Relaxed structures: TiIr

In TiIr, a fraction x of the Ir atoms was replaced by Co. Every composition used one cell of 16 atoms with 8 of these sites, and the atoms and the lattice relaxed.

Ti4CoIr3 (Cmmm), spin-polarized, relaxed in r2SCAN:
{"group": "Cmmm", "cell": {"a": 6.428, "b": 8.532, "c": 4.256}, "sites": [["Co", "2a", 0, 0, 0], ["Ir", "2b", 0, 0.5, 0], ["Ir", "4j", 0, 0.247, 0.5], ["Ti", "4e", 0.25, 0.25, 0], ["Ti", "4h", 0.2419, 0, 0.5]]}

Ti4CoIr3 (Cmmm), spin-polarized, relaxed in PBEsol:
{"group": "Cmmm", "cell": {"a": 6.619, "b": 8.303, "c": 4.141}, "sites": [["Co", "2a", 0, 0, 0], ["Ir", "2b", 0, 0.5, 0], ["Ir", "4j", 0, 0.247, 0.5], ["Ti", "4e", 0.25, 0.25, 0], ["Ti", "4h", 0.2411, 0, 0.5]]}

Ti8Co5Ir3 (I4/mmm), spin-polarized, relaxed in PBEsol:
{"group": "I4/mmm", "cell": {"a": 8.524, "c": 5.985}, "sites": [["Co", "2a", 0, 0, 0], ["Co", "8h", 0.25, 0.25, 0.5], ["Ir", "2b", 0, 0, 0.5], ["Ir", "4c", 0, 0.5, 0], ["Ti", "16n", 0, 0.2469, 0.2456]]}

Ti8Co7Ir (I4/mmm), spin-polarized, relaxed in PBEsol:
{"group": "I4/mmm", "cell": {"a": 8.387, "c": 5.913}, "sites": [["Co", "2a", 0, 0, 0], ["Co", "4c", 0, 0.5, 0], ["Co", "8h", 0.2497, 0.2497, 0.5], ["Ir", "2b", 0, 0, 0.5], ["Ti", "16n", 0, 0.2537, 0.2458]]}

TiCo (P4/mmm), spin-polarized, relaxed in r2SCAN:
{"group": "P4/mmm", "cell": {"a": 2.987, "c": 2.99}, "sites": [["Co", "1d", 0.5, 0.5, 0.5], ["Ti", "1a", 0, 0, 0]]}
